Relaxed structures: RuCoGeSi

Films of RuCoGeSi with (100) faces were cut to different thicknesses. Each has the bulk's composition, and bare surfaces. Indices refer to the conventional cell of the ordered crystal (P21). The in-plane lattice was held at the bulk's, and all atoms relaxed.

RuCoGeSi (P21), spin-polarized, relaxed in PBEsol (VASP):
{"group": "P2_1", "cell": {"a": 4.621, "b": 4.678, "c": 4.648, "beta": 90.98}, "sites": [["Co", "2a", 0.3926, 0.1339, 0.367], ["Ge", "2a", 0.0957, 0.8409, 0.6546], ["Ru", "2a", 0.1268, 0.3618, 0.864], ["Si", "2a", 0.4078, 0.6634, 0.1697]]}

The (100) surface of RuCoGeSi (P21), 4.6 Å film, spin-polarized, relaxed in PBEsol (VASP):
8
Lattice="4.678 0 0 0 4.6477 0 0 0 16.7358" pbc="T T F"
Ge 3.991 3.146 6.575
Ru 1.658 3.934 6.873
Si 3.053 0.923 7.741
Co 0.655 1.6 7.841
Co 2.994 2.969 8.895
Si 0.714 3.646 8.995
Ru 3.997 0.635 9.863
Ge 1.652 1.424 10.161

The (100) surface of RuCoGeSi (P21), 9.2 Å film, spin-polarized, relaxed in PBEsol (VASP):
16
Lattice="4.678 0 0 0 4.6477 0 0 0 21.3562" pbc="T T F"
Ge 4.031 3.095 6.55
Ru 1.737 3.927 6.787
Si 3.061 0.858 7.847
Co 0.609 1.652 7.951
Si 0.751 3.825 8.824
Co 2.981 2.884 8.925
Ru 3.98 0.567 10.087
Ge 1.562 1.52 10.215
Ge 3.901 2.97 11.141
Ru 1.641 3.923 11.269
Co 0.642 1.606 12.431
Si 3.09 0.666 12.533
Co 2.948 2.838 13.405
Si 0.722 3.632 13.509
Ru 4.076 0.563 14.57
Ge 1.692 1.396 14.806

The (100) surface of RuCoGeSi (P21), 13.9 Å film, spin-polarized, relaxed in PBEsol (VASP):
24
Lattice="4.678 0 0 0 4.6477 0 0 0 25.9766" pbc="T T F"
Ge 4.031 3.087 6.55
Ru 1.739 3.924 6.784
Si 3.064 0.846 7.857
Co 0.608 1.648 7.953
Si 0.754 3.822 8.82
Co 2.984 2.88 8.922
Ru 3.993 0.566 10.092
Ge 1.567 1.522 10.228
Ge 3.926 2.958 11.132
Ru 1.676 3.923 11.269
Co 0.627 1.6 12.497
Si 3.099 0.68 12.551
Si 0.76 3.731 13.425
Co 2.966 2.812 13.479
Ru 4.015 0.488 14.707
Ge 1.587 1.453 14.844
Ge 3.906 2.889 15.748
Ru 1.654 3.846 15.885
Co 0.645 1.532 17.055
Si 3.093 0.59 17.156
Co 2.947 2.763 18.024
Si 0.725 3.565 18.12
Ru 4.078 0.488 19.192
Ge 1.692 1.325 19.427
